Relaxed structures: AgAlSSe

Biaxial strain was applied to AgAlSSe in the (010) plane. Positive strain is tensile. Indices refer to the conventional cell of the ordered crystal (Cc). On the tetragonal axes of the simpler crystal in which S and Se aren't told apart, (010) is of the type {110}. The atoms and the rest of the lattice relaxed, so that the only stress is the imposed one.

AgAlSSe (Cc), -1.5% biaxial strain in the (010) plane, relaxed in PBE (VASP):
{"group": "Cc", "cell": {"a": 8.192, "b": 8.449, "c": 6.65, "beta": 126.98}, "sites": [["Ag", "4a", 0.131, 0.3537, 0.496], ["Al", "4a", 0.1186, 0.1206, 0.998], ["S", "4a", 0.0152, 0.0975, 0.2462], ["Se", "4a", 0.4852, 0.1376, 0.2598]]}

AgAlSSe (Cc), -0.75% biaxial strain in the (010) plane, relaxed in PBE (VASP):
{"group": "Cc", "cell": {"a": 8.254, "b": 8.388, "c": 6.701, "beta": 126.98}, "sites": [["Ag", "4a", 0.1329, 0.3569, 0.4982], ["Al", "4a", 0.1182, 0.12, 0.9989], ["S", "4a", 0.0161, 0.0989, 0.2469], ["Se", "4a", 0.4828, 0.1386, 0.2561]]}

AgAlSSe (Cc), +0.75% biaxial strain in the (010) plane, relaxed in PBE (VASP):
{"group": "Cc", "cell": {"a": 8.379, "b": 8.272, "c": 6.802, "beta": 126.98}, "sites": [["Ag", "4a", 0.3638, 0.3612, 0.4973], ["Al", "4a", 0.3821, 0.1193, 0.9998], ["S", "4a", 0.4829, 0.1009, 0.7532], ["Se", "4a", 0.0212, 0.1398, 0.7497]]}

AgAlSSe (Cc), +1.5% biaxial strain in the (010) plane, relaxed in PBE (VASP):
{"group": "Cc", "cell": {"a": 8.441, "b": 8.217, "c": 6.853, "beta": 126.98}, "sites": [["Ag", "4a", 0.1377, 0.3628, 0.5048], ["Al", "4a", 0.1178, 0.119, 0.0007], ["S", "4a", 0.0175, 0.1017, 0.2465], ["Se", "4a", 0.477, 0.1402, 0.248]]}

AgAlSSe (Cc), +1.5% biaxial strain in the (010) plane, other dimensions held, relaxed in PBE (VASP):
{"group": "Cc", "cell": {"a": 8.441, "b": 8.329, "c": 6.853, "beta": 126.98}, "sites": [["Ag", "4a", 0.3641, 0.3624, 0.4979], ["Al", "4a", 0.3821, 0.119, 0.9995], ["S", "4a", 0.4818, 0.1008, 0.7526], ["Se", "4a", 0.0219, 0.141, 0.75]]}
